Relaxed structures: GeSi4

One point defect at a time was put into GeSi4: Ge vacancy (site 2 of 2); Li interstitial. The perfect cell has 30 atoms. Its lattice was held, and the atoms relaxed.

A neutral Ge vacancy (site 2 of 2) in GeSi4 (Cm), 30-atom cell, relaxed in PBE (GPAW):
29
Lattice="0 -5.8659 3.3867 0 0 -6.7734 15.9507 0 2.2578" pbc="T T T"
Si 1.546 -0.345 -4.55
Si 11.203 -0.021 -4.561
Si 13.608 -0.018 -4.635
Si 3.922 -0.028 -4.439
Si 4.684 -1.955 -3.265
Ge 7.165 -1.955 -3.349
Si 10.43 -3.915 -2.298
Ge 0.854 -3.984 -2.181
Si 8.03 -3.918 -2.249
Si 13.709 -1.955 -1.292
Si 11.263 -1.955 -1.212
Si 3.802 -1.955 -0.975
Si 1.317 -1.955 -0.705
Si 14.37 -3.93 -0.115
Ge 7.156 -3.914 0.006
Si 4.683 -3.91 0.076
Si 4.683 -0.001 0.076
Si 8.03 -5.859 1.138
Si 10.43 -5.862 1.089
Si 8.003 -1.955 1.133
Si 10.417 -1.955 1.064
Ge 0.854 -5.793 1.206
Si 13.608 -3.893 2.139
Si 11.203 -3.89 2.212
Si 1.546 -3.566 2.223
Si 3.922 -3.883 2.334
Si 14.542 -1.955 3.178
Si 14.37 -5.847 3.272
Ge 7.156 -5.862 3.392

A neutral Li interstitial in GeSi4 (Cm), 30-atom cell, relaxed in PBE (GPAW):
31
Lattice="0 -5.8659 3.3867 0 0 -6.7734 15.9507 0 2.2578" pbc="T T T"
Si 1.59 -0.006 -4.52
Si 3.947 -0.037 -4.536
Ge 7.205 -1.955 -3.377
Si 14.285 -1.955 -3.386
Si 4.732 -1.955 -3.307
Ge 0.778 -3.91 -2.26
Si 8.044 -3.911 -2.259
Si 10.407 -3.91 -2.258
Ge 0.778 -0.001 -2.26
Si 8.044 0 -2.259
Si 10.407 -0.001 -2.258
Si 11.176 -5.855 -1.12
Si 13.544 -5.862 -1.129
Si 1.592 -1.955 -1.123
Si 3.947 -1.955 -1.087
Si 11.177 -1.955 -1.138
Si 13.545 -1.955 -1.131
Si 4.729 -3.976 -0.035
Ge 7.205 -3.921 -0.009
Si 14.298 -3.909 0.003
Si 14.298 -0.001 0.003
Ge 0.759 -1.955 1.126
Li 5.636 -1.955 1.129
Si 8.122 -1.955 1.128
Si 10.468 -1.955 1.129
Si 3.947 -3.874 2.237
Si 1.59 -3.905 2.253
Si 11.176 -3.922 2.266
Si 13.544 -3.915 2.258
Ge 7.205 -5.855 3.378
Si 4.729 -5.8 3.352
